Relaxed structures: Ru2NiCu

In Ru2NiCu, every Ni atom was replaced by Al or Co. Each began in the structure of Ru2NiCu, and the atoms and the lattice relaxed within its symmetry.

Ru2NiCu (R-3m), relaxed in r2SCAN:
{"group": "R-3m", "cell": {"a": 2.61, "c": 25.347}, "sites": [["Cu", "3a", 0, 0, 0], ["Ni", "3b", 0, 0, 0.5], ["Ru", "6c", 0, 0, 0.2476]]}

Ru2NiCu (R-3m), relaxed in HSE06:
{"group": "R-3m", "cell": {"a": 2.599, "c": 25.421}, "sites": [["Cu", "3a", 0, 0, 0], ["Ni", "3b", 0, 0, 0.5], ["Ru", "6c", 0, 0, 0.2465]]}

Ru2NiCu (R-3m), relaxed in HISS:
{"group": "R-3m", "cell": {"a": 2.588, "c": 25.351}, "sites": [["Cu", "3a", 0, 0, 0], ["Ni", "3b", 0, 0, 0.5], ["Ru", "6c", 0, 0, 0.2462]]}

Ru2AlCu (R-3m), relaxed in PBEsol:
{"group": "R-3m", "cell": {"a": 2.712, "c": 24.807}, "sites": [["Al", "3b", 0, 0, 0.5], ["Cu", "3a", 0, 0, 0], ["Ru", "6c", 0, 0, 0.249]]}

Ru2AlCu (R-3m), relaxed in HSE06:
{"group": "R-3m", "cell": {"a": 2.719, "c": 24.846}, "sites": [["Al", "3b", 0, 0, 0.5], ["Cu", "3a", 0, 0, 0], ["Ru", "6c", 0, 0, 0.2474]]}

Ru2AlCu (R-3m), relaxed in HISS:
{"group": "R-3m", "cell": {"a": 2.71, "c": 24.866}, "sites": [["Al", "3b", 0, 0, 0.5], ["Cu", "3a", 0, 0, 0], ["Ru", "6c", 0, 0, 0.2469]]}

Ru2CoCu (R-3m), spin-polarized, relaxed in r2SCAN:
{"group": "R-3m", "cell": {"a": 2.619, "c": 25.436}, "sites": [["Co", "3b", 0, 0, 0.5], ["Cu", "3a", 0, 0, 0], ["Ru", "6c", 0, 0, 0.2479]]}

Ru2CoCu (R-3m), spin-polarized, relaxed in PBEsol:
{"group": "R-3m", "cell": {"a": 2.594, "c": 25.189}, "sites": [["Co", "3b", 0, 0, 0.5], ["Cu", "3a", 0, 0, 0], ["Ru", "6c", 0, 0, 0.2469]]}

Ru2CoCu (R-3m), spin-polarized, relaxed in HSE06 (doubtful):
{"group": "R-3m", "cell": {"a": 2.631, "c": 26.131}, "sites": [["Co", "3b", 0, 0, 0.5], ["Cu", "3a", 0, 0, 0], ["Ru", "6c", 0, 0, 0.2487]]}

Ru2CoCu (R-3m), spin-polarized, relaxed in HISS (doubtful):
{"group": "R-3m", "cell": {"a": 2.637, "c": 26.409}, "sites": [["Co", "3b", 0, 0, 0.5], ["Cu", "3a", 0, 0, 0], ["Ru", "6c", 0, 0, 0.2492]]}

Ru2AlCu (R-3m), held on the lattice of Ru2NiCu, relaxed in r2SCAN:
{"group": "R-3m", "cell": {"a": 2.61, "c": 25.347}, "sites": [["Al", "3b", 0, 0, 0.5], ["Cu", "3a", 0, 0, 0], ["Ru", "6c", 0, 0, 0.2484]]}

Ru2AlCu (R-3m), held on the lattice of Ru2NiCu, relaxed in PBEsol:
{"group": "R-3m", "cell": {"a": 2.599, "c": 25.244}, "sites": [["Al", "3b", 0, 0, 0.5], ["Cu", "3a", 0, 0, 0], ["Ru", "6c", 0, 0, 0.2488]]}

Ru2AlCu (R-3m), held on the lattice of Ru2NiCu, relaxed in HSE06:
{"group": "R-3m", "cell": {"a": 2.599, "c": 25.422}, "sites": [["Al", "3b", 0, 0, 0.5], ["Cu", "3a", 0, 0, 0], ["Ru", "6c", 0, 0, 0.2472]]}

Ru2AlCu (R-3m), held on the lattice of Ru2NiCu, relaxed in HISS:
{"group": "R-3m", "cell": {"a": 2.588, "c": 25.351}, "sites": [["Al", "3b", 0, 0, 0.5], ["Cu", "3a", 0, 0, 0], ["Ru", "6c", 0, 0, 0.2468]]}
